Relaxed structures: Ti4MoCu3

One point defect at a time was put into Ti4MoCu3: Cu vacancy (next to 6 Cu and 8 Ti); Mo vacancy; Cu-on-Mo antisite. The perfect cell has 32 atoms. Its lattice was held, and the atoms relaxed.

A neutral Cu vacancy (next to 6 Cu and 8 Ti) in Ti4MoCu3 (P4/mmm), 32-atom cell, spin-polarized, relaxed in r2SCAN:
{"group": "I4/mmm", "cell": {"a": 6.268, "c": 24.032}, "sites": [["Cu", "2a", 0, 0, 0], ["Cu", "4c", 0, 0.5, 0], ["Cu", "4e", 0, 0, 0.1211], ["Cu", "4e", 0, 0, 0.3728], ["Cu", "8g", 0, 0.5, 0.1238], ["Mo", "4d", 0, 0.5, 0.25], ["Mo", "4e", 0, 0, 0.25], ["Ti", "16m", 0.2407, 0.2407, 0.4411], ["Ti", "16m", 0.2489, 0.2489, 0.1875]]}

A neutral Cu vacancy (next to 6 Cu and 8 Ti) in Ti4MoCu3 (P4/mmm), 32-atom cell, spin-polarized, relaxed in PBEsol:
{"group": "I4/mmm", "cell": {"a": 6.224, "c": 23.772}, "sites": [["Cu", "2a", 0, 0, 0], ["Cu", "4c", 0, 0.5, 0], ["Cu", "4e", 0, 0, 0.1198], ["Cu", "4e", 0, 0, 0.3735], ["Cu", "8g", 0, 0.5, 0.1226], ["Mo", "4d", 0, 0.5, 0.25], ["Mo", "4e", 0, 0, 0.2499], ["Ti", "16m", 0.241, 0.241, 0.4406], ["Ti", "16m", 0.2487, 0.2487, 0.1873]]}

A neutral Mo vacancy in Ti4MoCu3 (P4/mmm), 32-atom cell, spin-polarized, relaxed in r2SCAN:
{"group": "I4/mmm", "cell": {"a": 6.268, "c": 24.032}, "sites": [["Cu", "4d", 0, 0.5, 0.25], ["Cu", "4e", 0, 0, 0.1213], ["Cu", "4e", 0, 0, 0.2544], ["Cu", "4e", 0, 0, 0.3704], ["Cu", "8g", 0, 0.5, 0.1245], ["Mo", "2a", 0, 0, 0], ["Mo", "4c", 0, 0.5, 0], ["Ti", "16m", 0.2459, 0.2459, 0.1885], ["Ti", "16m", 0.2483, 0.2483, 0.4389]]}

A neutral Mo vacancy in Ti4MoCu3 (P4/mmm), 32-atom cell, spin-polarized, relaxed in PBEsol:
{"group": "I4/mmm", "cell": {"a": 6.224, "c": 23.772}, "sites": [["Cu", "4d", 0, 0.5, 0.25], ["Cu", "4e", 0, 0, 0.1303], ["Cu", "4e", 0, 0, 0.2453], ["Cu", "4e", 0, 0, 0.3777], ["Cu", "8g", 0, 0.5, 0.1256], ["Mo", "2b", 0, 0, 0.5], ["Mo", "4c", 0, 0.5, 0], ["Ti", "16m", 0.2462, 0.2462, 0.312], ["Ti", "16m", 0.2473, 0.2473, 0.0608]]}

A neutral Cu-on-Mo antisite in Ti4MoCu3 (P4/mmm), 32-atom cell, spin-polarized, relaxed in r2SCAN:
{"group": "I4/mmm", "cell": {"a": 6.268, "c": 24.032}, "sites": [["Cu", "2b", 0, 0, 0.5], ["Cu", "4d", 0, 0.5, 0.25], ["Cu", "4e", 0, 0, 0.127], ["Cu", "4e", 0, 0, 0.2458], ["Cu", "4e", 0, 0, 0.3779], ["Cu", "8g", 0, 0.5, 0.1251], ["Mo", "2a", 0, 0, 0], ["Mo", "4c", 0, 0.5, 0], ["Ti", "16m", 0.2458, 0.2458, 0.3114], ["Ti", "16m", 0.2476, 0.2476, 0.0623]]}

A neutral Cu-on-Mo antisite in Ti4MoCu3 (P4/mmm), 32-atom cell, spin-polarized, relaxed in PBEsol:
{"group": "I4/mmm", "cell": {"a": 6.224, "c": 23.772}, "sites": [["Cu", "2a", 0, 0, 0], ["Cu", "4d", 0, 0.5, 0.25], ["Cu", "4e", 0, 0, 0.1231], ["Cu", "4e", 0, 0, 0.254], ["Cu", "4e", 0, 0, 0.3718], ["Cu", "8g", 0, 0.5, 0.1263], ["Mo", "2b", 0, 0, 0.5], ["Mo", "4c", 0, 0.5, 0], ["Ti", "16m", 0.2463, 0.2463, 0.1882], ["Ti", "16m", 0.2476, 0.2476, 0.4378]]}
